Monoclinic MnFe4Ni5 from first principles

The starting structure is that of NiFe (P4/mmm), with 1/5 of the Fe replaced by Mn in one ordered arrangement.

The DFT code relaxed the cell in PBEsol, with the DFT code's soft PAW datasets, plane waves to 420 eV, Gaussian smearing of 0.1 eV. That geometry also served for r2SCAN+rVV10. A copy was also relaxed with the machine-learned potential MACE-MPA-0.

Computing times, on virtual CPUs of a shared Intel Xeon (Granite Rapids) server
Method | k-points | One run
PBEsol | 5×12×4 | 1.7 min on 6 CPUs
r2SCAN+rVV10 | 5×12×4 | 2.3 min on 4 CPUs
MACE-MPA-0 | n/a | under 1 s on 1 CPU
One run is the wall time to compute the 10-atom cell from scratch, at fixed geometry with those k-points, plus any analysis of its bands, orbitals and charges, which differs between methods.

The density of states is a broadened average over interpolated bands, and can be 20% or more from the value at the Fermi level itself. The formation energy's elemental references include antiferromagnetic fcc Mn. Bulk MnFe4Ni5 was computed with parallel spins. At its relaxed geometry under PBEsol, one antiparallel start ends about 30 meV per magnetic atom higher, and no other order was tried.

{"space_group": "P2/m (No. 10)", "abc_angstrom": [6.067, 2.457, 7.505], "angles": [90, 106.58, 90], "sites": [["Mn", "1c", 0, 0, 0.5], ["Fe", "2m", 0.2014, 0, 0.1012], ["Fe", "2m", 0.5999, 0, 0.2996], ["Ni", "1e", 0.5, 0.5, 0], ["Ni", "2n", 0.1001, 0.5, 0.8003], ["Ni", "2n", 0.3003, 0.5, 0.4006]]}

At 0 K, MACE-MPA-0 finds no imaginary vibration in a supercell of 80 atoms.

Property | Method and value
Formation energy (eV/atom) | PBEsol gives −0.026, MACE-MPA-0 gives −0.046
Spin moment per atom (μB) | PBEsol gives 1.46, r2SCAN+rVV10 gives 1.79
Volume per atom (Å³) | PBEsol gives 10.72, MACE-MPA-0 gives 11.47
Bulk modulus (GPa) | MACE-MPA-0 gives 168
Density of states at E_F (states/eV per atom) | PBEsol gives 0.88, r2SCAN+rVV10 gives 0.56

It has no band gap in PBEsol, and the states at the Fermi level are mainly Fe d, Ni d and Mn d.